Relaxed structures: Nb4Se7Te

One point defect at a time was put into Nb4Se7Te: Se vacancy (site 2 of 7); Te-on-Se antisite (site 2 of 7); Se vacancy (site 5 of 7). The perfect cell has 36 atoms. Its lattice was held, and the atoms relaxed.

A neutral Se vacancy (site 2 of 7) in Nb4Se7Te (P3m1), 36-atom cell, relaxed in PBE+D3(BJ) (VASP):
{"group": "P31m", "cell": {"a": 5.971, "c": 24.841}, "sites": [["Nb", "3c", 0, 0.3333, 0.7439], ["Nb", "3c", 0, 0.3343, 0.0044], ["Nb", "3c", 0, 0.3791, 0.2472], ["Nb", "3c", 0, 0.6657, 0.4969], ["Se", "1a", 0, 0, 0.2039], ["Se", "1a", 0, 0, 0.6779], ["Se", "2b", "1/3", "2/3", 0.177], ["Se", "2b", "1/3", "2/3", 0.3181], ["Se", "2b", "1/3", "2/3", 0.678], ["Se", "3c", 0, 0.3318, 0.4298], ["Se", "3c", 0, 0.3332, 0.5644], ["Se", "3c", 0, 0.6668, 0.9378], ["Se", "3c", 0, 0.6689, 0.0721], ["Te", "1a", 0, 0, 0.8221], ["Te", "2b", "1/3", "2/3", 0.8221]]}

A neutral Te-on-Se antisite (site 2 of 7) in Nb4Se7Te (P3m1), 36-atom cell, relaxed in PBE+D3(BJ) (VASP):
{"group": "P31m", "cell": {"a": 5.971, "c": 24.841}, "sites": [["Nb", "3c", 0, 0.3332, 0.7453], ["Nb", "3c", 0, 0.3338, 0.0043], ["Nb", "3c", 0, 0.3387, 0.2456], ["Nb", "3c", 0, 0.667, 0.4988], ["Se", "1a", 0, 0, 0.1812], ["Se", "1a", 0, 0, 0.6792], ["Se", "2b", "1/3", "2/3", 0.1785], ["Se", "2b", "1/3", "2/3", 0.314], ["Se", "2b", "1/3", "2/3", 0.6792], ["Se", "3c", 0, 0.3333, 0.5664], ["Se", "3c", 0, 0.3343, 0.4318], ["Se", "3c", 0, 0.6669, 0.9376], ["Se", "3c", 0, 0.6674, 0.0716], ["Te", "1a", 0, 0, 0.3228], ["Te", "1a", 0, 0, 0.8233], ["Te", "2b", "1/3", "2/3", 0.8233]]}

A neutral Se vacancy (site 5 of 7) in Nb4Se7Te (P3m1), 36-atom cell, relaxed in PBE+D3(BJ) (VASP):
{"group": "P31m", "cell": {"a": 5.971, "c": 24.841}, "sites": [["Nb", "3c", 0, 0.3335, 0.7447], ["Nb", "3c", 0, 0.3341, 0.0041], ["Nb", "3c", 0, 0.3859, 0.2511], ["Nb", "3c", 0, 0.6661, 0.4988], ["Se", "1a", 0, 0, 0.2898], ["Se", "1a", 0, 0, 0.6788], ["Se", "2b", "1/3", "2/3", 0.1802], ["Se", "2b", "1/3", "2/3", 0.3224], ["Se", "2b", "1/3", "2/3", 0.6788], ["Se", "3c", 0, 0.332, 0.4317], ["Se", "3c", 0, 0.3332, 0.5662], ["Se", "3c", 0, 0.6667, 0.9376], ["Se", "3c", 0, 0.6682, 0.0719], ["Te", "1a", 0, 0, 0.8228], ["Te", "2b", "1/3", "2/3", 0.8228]]}
